Ge2ZrHfO6 (P4/mmm)

Ge2ZrHfO6 was built from Pb2ZrTiO6 (P4/mmm; itself made from PbTiO3 by substitution) by replacing Ti by Hf, then replacing Pb by Ge.

We optimised the atoms and lattice with plane-wave PBE in our DFT code, keeping the symmetry. We then ran the hybrid HSEsol (our DFT code) and mBJ (VASP) on the result. For comparison we relaxed it with the machine-learned potential MACE-MPA-0.

Computing times, on virtual CPUs of a shared Intel Xeon (Granite Rapids) server
Method | k-points | One run
PBE (our DFT code) | 7×7×3 | 16 s on 1 CPU
mBJ (VASP) | 7×7×3 | not given
HSEsol (our DFT code) | 4×4×2 | 2.8 min on 1 CPU
MACE-MPA-0 | n/a | under 1 s on 1 CPU
One run is the wall time to compute the 10-atom cell from scratch, at fixed geometry with those k-points, plus any analysis of its bands, orbitals and charges, which differs between methods.

A machine-learned potential finds that this structure, once disturbed, distorts and gains at least 330 meV per atom.

Property | Method and value
Band gap (eV) | PBE gives 1.38, HSEsol gives 2.41, mBJ gives 2.24
Formation energy (eV/atom) | PBE gives −2.061, MACE-MPA-0 gives −2.197
Volume per atom (Å³) | PBE gives 13.98, MACE-MPA-0 gives 14.12
Highest TO phonon at Γ (cm⁻¹) | PBE gives 780, MACE-MPA-0 gives 795

In PBE the gap is nearly direct; the valence edge is mainly O p; the conduction edge is mainly Ge p.

At 0 K, PBE finds it unstable, with imaginary vibration at the zone centre (down to 228i cm⁻¹).

The crystal is tetragonal (P4/mmm). Its primitive cell in fractional coordinates:
a, b, c = 4.119, 4.119, 8.241 Å; α, β, γ = 90°, 90°, 90°
O 0 0.5 0
O 0.5 0 0
O 0.5 0.5 0.7509
O 0 0.5 0.5
O 0.5 0 0.5
O 0.5 0.5 0.2491
Hf 0.5 0.5 0
Zr 0.5 0.5 0.5
Ge 0 0 0.7508
Ge 0 0 0.2492

Hf has 6 O at 2.05 to 2.06 Å; Zr has 6 O at 2.06 to 2.07 Å.